Monoclinic SnPb4SSe4 from first principles

This crystal was modelled from SnGe4SSe4 (C2/m; itself made from GeSe by substitution) by replacing Ge by Pb.

How was it computed?
VASP relaxed the cell in PBEsol, with PBE PAW potentials (S, Se, Sn_d, Pb_d), a 500 eV cutoff, Gaussian smearing of 0.1 eV. That geometry also served for GLLB-SC (GPAW). A copy was also relaxed with the machine-learned potential PET-OMat-S.

Computing times, on virtual CPUs of a shared server
Method | k-points | One run
PBEsol (VASP) | 6×6×6 | not given
GLLB-SC (GPAW) | 6×6×6 | 7.6 min on 8 CPUs
PET-OMat-S | n/a | under 1 s on 1 CPU
One run is the wall time to compute the 10-atom cell from scratch, at fixed geometry with those k-points, plus any analysis of its bands, orbitals and charges, which differs between methods.

Spin-orbit coupling is left out of the properties listed below, though the crystal holds Pb. The formation energy's elemental references include the S8 molecule.

Where are the atoms?
Monoclinic, C2/m (No. 12), with a = 14.146 Å, b = 4.262 Å, c = 10.449 Å, β = 119.5°
S 2d (0, 1/2, 1/2)
Pb 4i (0.0977, 0, 0.4048), 4i (0.3038, 0, 0.2041)
Se 4i (0.9011, 0, 0.0956), 4i (0.6960, 0, 0.2975)
Sn 2b (0, 1/2, 0)

Sn has 6 Se at 2.98 Å.

What does the calculation predict?
Property | Method and value
Band gap (eV) | GLLB-SC gives 0.40
Formation energy (eV/atom) | PBEsol gives −0.521, PET-OMat-S gives −0.535
Volume per atom (Å³) | PBEsol gives 27.41, PET-OMat-S gives 28.98
Bulk modulus (GPa) | PET-OMat-S gives 46

What is known of its stability?
At 0 K, PET-OMat-S finds no imaginary vibration in a supercell of 80 atoms.